Relaxed structures: MoO3

The crystal structure of MoO3 was changed from P21/c to Cmcm or P21/m. The composition was held, and the atoms and the lattice relaxed within each structure's symmetry.

MoO3 (P21/c), relaxed in rev-vdW-DF2 (VASP):
{"group": "P2_1/c", "cell": {"a": 7.304, "b": 7.475, "c": 10.453, "beta": 132.67}, "sites": [["Mo", "4e", 0.027, 0.0232, 0.2912], ["Mo", "4e", 0.4485, 0.533, 0.7138], ["O", "4e", 0.0145, 0.2406, 0.7996], ["O", "4e", 0.2023, 0.0408, 0.203], ["O", "4e", 0.2099, 0.0406, 0.7066], ["O", "4e", 0.2896, 0.5541, 0.4938], ["O", "4e", 0.2983, 0.5297, 0.0037], ["O", "4e", 0.4781, 0.7416, 0.279]]}
